Cubic Sc4Al3Ru from first principles

Sc4Al3Ru was derived from ScRu (Pm-3m) by replacing 75% of the Ru by Al in an ordered pattern.

Structure relaxed by PBEsol in our DFT code. Relaxed separately: the machine-learned potential PET-OMat-S, r2SCAN (our DFT code) and PBE (VASP).

Computing times, on virtual CPUs of a shared Intel Xeon (Granite Rapids) server
Method | k-points | One run
PBEsol (our DFT code) | 8×8×8 | 27 s on 1 CPU
PBE (VASP) | 8×8×8 | not given
r2SCAN (our DFT code) | 8×8×8 | 26 s on 1 CPU
PET-OMat-S | n/a | under 1 s on 1 CPU
One run is the wall time to compute the 8-atom cell from scratch, at fixed geometry with those k-points, plus any analysis of its bands, orbitals and charges, which differs between methods.

The density of states is a broadened average over interpolated bands, and can be 20% or more from the value at the Fermi level itself. The orbitals' densities at the program's own Fermi level add up to more than the PBEsol density of states. Two such values in three are over 10% too low, and some by half.

Formation energy (eV/atom): PBEsol gives −0.503, PET-OMat-S gives −0.505, r2SCAN gives −0.555, PBE gives −0.496
Volume per atom (Å³): PBEsol gives 17.99, PET-OMat-S gives 18.45, r2SCAN gives 18.43, PBE gives 18.61
Bulk modulus (GPa): PBEsol gives 100, PET-OMat-S gives 93, r2SCAN gives 100, PBE gives 94
Density of states within 0.4 eV of E_F (states/eV per atom): PBEsol gives 0.45, r2SCAN gives 0.41, PBE gives 0.46
Shear modulus (GPa): PBEsol gives 59, PET-OMat-S gives 58, r2SCAN gives 63, PBE gives 56
Debye temperature from elasticity (K): PBEsol gives 474, PET-OMat-S gives 472, r2SCAN gives 490, PBE gives 463

It has no band gap in PBEsol, and the states at the Fermi level are mainly Sc d.

At 0 K, PBEsol finds no imaginary vibration at the zone centre. Its PBEsol energy of mixing from ScRu and ScAl in the Pm-3m structure is −27 meV/atom.

Cubic, Im-3m (No. 229), with a = 6.603 Å
Sc 8c (1/4, 1/4, 1/4)
Al 6b (0, 0, 1/2)
Ru 2a (0, 0, 0)